Crystal record: MgZn3Cd2S4Se2 (P1)

MgZn3Cd2S4Se2 was modelled from Mg2CdS2Se (Cmc21) by replacing 75% of the Mg by Zn in an ordered pattern.

We optimised the atoms and lattice with plane-wave r2SCAN in VASP. For comparison we relaxed it with the hybrid HSE06 (VASP) and PBEsol (VASP).

Computing times, on virtual CPUs of a shared Intel Xeon server
Method | k-points | One run
r2SCAN (VASP) | 4×4×4 | 2.9 min on 8 CPUs
PBEsol (VASP) | 4×4×4 | 5 min on 1 CPU
HSE06 (VASP) | 2×2×2 | 4.8 min on 4 CPUs
SCAN0 (VASP) | 2×2×2 | 2.6 min on 6 CPUs
One run is the wall time to compute the 12-atom cell from scratch, at fixed geometry with those k-points, plus any analysis of its bands, orbitals and charges, which differs between methods. Semilocal runs correct the energies, forces and stresses of HSE06 (VASP) for a coarse k-mesh, and a single run's time leaves them out.

The formation energy's elemental references include the S8 molecule. Optical values are for the mean permittivity over polarisations, from direct transitions, broadened by 0.1 eV or more, and lack excitons, local fields and phonons. They have a k-mesh of their own (6×6×6), which can leave them a few per cent off. For HSE06 they come from its own bands, often on a coarser mesh. The onset of absorption is not the band gap. In tests on known crystals, it was typically 23% too low in PBEsol and 8% too low in r2SCAN, but 9% too high with the hybrid HSE06. The HSE06 k-mesh is coarse, which can put its gap about 0.1 eV off.

The crystal is triclinic, P1 (No. 1), with a = 6.518 Å, b = 6.942 Å, c = 6.983 Å, α = 60.3°, β = 90.0°, γ = 90.0°. Its sites are Zn (0.000, 0.018, 0.648), (0.500, 0.986, 0.352), (0.500, 0.330, 0.651); Mg (0.999, 0.666, 0.352); S (0.639, 0.024, 0.641), (0.141, 0.987, 0.358), (0.624, 0.664, 0.360), (0.140, 0.325, 0.651); Se (0.110, 0.692, 0.990), (0.611, 0.308, 0.000); Cd (0.518, 0.683, 0.997), (0.018, 0.317, 0.000).

Band gap (eV): r2SCAN gives 2.20, HSE06 gives 2.75, PBEsol gives 1.59
Formation energy (eV/atom): r2SCAN gives −0.990, HSE06 gives −0.955, PBEsol gives −0.802
Volume per atom (Å³): r2SCAN gives 22.87, HSE06 gives 23.13, PBEsol gives 22.50
Onset of strong absorption (10 per μm), in eV: r2SCAN gives 3.73, HSE06 gives 4.27, PBEsol gives 3.24

In r2SCAN the gap is direct; the valence edge is mainly S p and Se p; the conduction edge is mainly S s, Zn s and Cd s. SCAN0 typically makes a semiconductor's gap 0.7 eV too wide. The hybrid SCAN0 in the program VASP disagrees on the band gap, giving 3.71 eV.

Its r2SCAN energy of mixing from Mg2CdS2Se and Zn2CdS2Se in the Cmc21 structure is +4 meV/atom.